Relaxed structures: HgSe

Shear strain was applied to HgSe between [110] and [001]. The strain is the decrease of the right angle between them, in hundredths of a radian. Only the atoms relaxed in the strained cells.

HgSe (F-43m), relaxed in MS0 (VASP):
{"group": "F-43m", "cell": {"a": 6.159}, "sites": [["Hg", "4a", 0, 0, 0], ["Se", "4d", 0.25, 0.25, 0.75]]}

HgSe (F-43m), +1.2% shear strain between [110] and [001], relaxed in r2SCAN (VASP):
{"group": "Cm", "cell": {"a": 7.542, "b": 4.379, "c": 4.379, "beta": 124.81}, "sites": [["Hg", "2a", 0.5, 0.5, 0.0021], ["Se", "2a", 0.25, 0, 0.7479]]}

HgSe (F-43m), +1.2% shear strain between [110] and [001], relaxed in PBEsol (VASP):
{"group": "Cm", "cell": {"a": 7.485, "b": 4.346, "c": 4.346, "beta": 124.81}, "sites": [["Hg", "2a", 0.5, 0.5, 0.002], ["Se", "2a", 0.25, 0, 0.748]]}

HgSe (F-43m), +1.2% shear strain between [110] and [001], relaxed in LDA (GPAW):
{"group": "Cm", "cell": {"a": 7.394, "b": 4.293, "c": 4.293, "beta": 124.81}, "sites": [["Hg", "2a", 0.5, 0.5, 0.0021], ["Se", "2a", 0.25, 0, 0.7479]]}

HgSe (F-43m), +1.2% shear strain between [110] and [001], relaxed in MS0 (VASP):
{"group": "Cm", "cell": {"a": 7.501, "b": 4.355, "c": 4.355, "beta": 124.81}, "sites": [["Hg", "2a", 0, 0, 0.0021], ["Se", "2a", 0.25, 0, 0.7479]]}

HgSe (F-43m), +1.2% shear strain between [110] and [001], relaxed in AM05 (SIESTA):
{"group": "Cm", "cell": {"a": 7.538, "b": 4.377, "c": 4.377, "beta": 124.81}, "sites": [["Hg", "2a", 0.5, 0.5, 0.002], ["Se", "2a", 0.25, 0, 0.748]]}

HgSe (F-43m), +2.4% shear strain between [110] and [001], relaxed in r2SCAN (VASP):
{"group": "Cm", "cell": {"a": 7.499, "b": 4.379, "c": 4.379, "beta": 124.35}, "sites": [["Hg", "2a", 0.5, 0.5, 0.0041], ["Se", "2a", 0.25, 0, 0.7459]]}

HgSe (F-43m), +2.4% shear strain between [110] and [001], relaxed in PBEsol (VASP):
{"group": "Cm", "cell": {"a": 7.442, "b": 4.346, "c": 4.346, "beta": 124.35}, "sites": [["Hg", "2a", 0.5, 0.5, 0.004], ["Se", "2a", 0.25, 0, 0.746]]}

HgSe (F-43m), +2.4% shear strain between [110] and [001], relaxed in LDA (GPAW):
{"group": "Cm", "cell": {"a": 7.352, "b": 4.293, "c": 4.293, "beta": 124.35}, "sites": [["Hg", "2a", 0.5, 0.5, 0.0042], ["Se", "2a", 0.25, 0, 0.7458]]}

HgSe (F-43m), +2.4% shear strain between [110] and [001], relaxed in MS0 (VASP):
{"group": "Cm", "cell": {"a": 7.458, "b": 4.355, "c": 4.355, "beta": 124.35}, "sites": [["Hg", "2a", 0, 0, 0.0042], ["Se", "2a", 0.25, 0, 0.7458]]}

HgSe (F-43m), +2.4% shear strain between [110] and [001], relaxed in AM05 (SIESTA):
{"group": "Cm", "cell": {"a": 7.495, "b": 4.377, "c": 4.377, "beta": 124.35}, "sites": [["Hg", "2a", 0.4999, 0.5, 0.004], ["Se", "2a", 0.2501, 0, 0.746]]}

HgSe (F-43m), +3.6% shear strain between [110] and [001], relaxed in r2SCAN (VASP):
{"group": "Cm", "cell": {"a": 7.456, "b": 4.379, "c": 4.38, "beta": 123.88}, "sites": [["Hg", "2a", 0.5, 0.5, 0.0062], ["Se", "2a", 0.25, 0, 0.7438]]}

HgSe (F-43m), +3.6% shear strain between [110] and [001], relaxed in PBEsol (VASP):
{"group": "Cm", "cell": {"a": 7.4, "b": 4.346, "c": 4.347, "beta": 123.88}, "sites": [["Hg", "2a", 0.5, 0.5, 0.006], ["Se", "2a", 0.25, 0, 0.744]]}

HgSe (F-43m), +3.6% shear strain between [110] and [001], relaxed in LDA (GPAW):
{"group": "Cm", "cell": {"a": 7.31, "b": 4.293, "c": 4.294, "beta": 123.88}, "sites": [["Hg", "2a", 0.4999, 0.5, 0.0063], ["Se", "2a", 0.2501, 0, 0.7437]]}

HgSe (F-43m), +3.6% shear strain between [110] and [001], relaxed in MS0 (VASP):
{"group": "Cm", "cell": {"a": 7.415, "b": 4.355, "c": 4.356, "beta": 123.88}, "sites": [["Hg", "2a", 0.5, 0.5, 0.0063], ["Se", "2a", 0.25, 0, 0.7437]]}

HgSe (F-43m), +3.6% shear strain between [110] and [001], relaxed in AM05 (SIESTA):
{"group": "Cm", "cell": {"a": 7.452, "b": 4.377, "c": 4.378, "beta": 123.88}, "sites": [["Hg", "2a", 0.4998, 0.5, 0.0059], ["Se", "2a", 0.2502, 0, 0.7441]]}
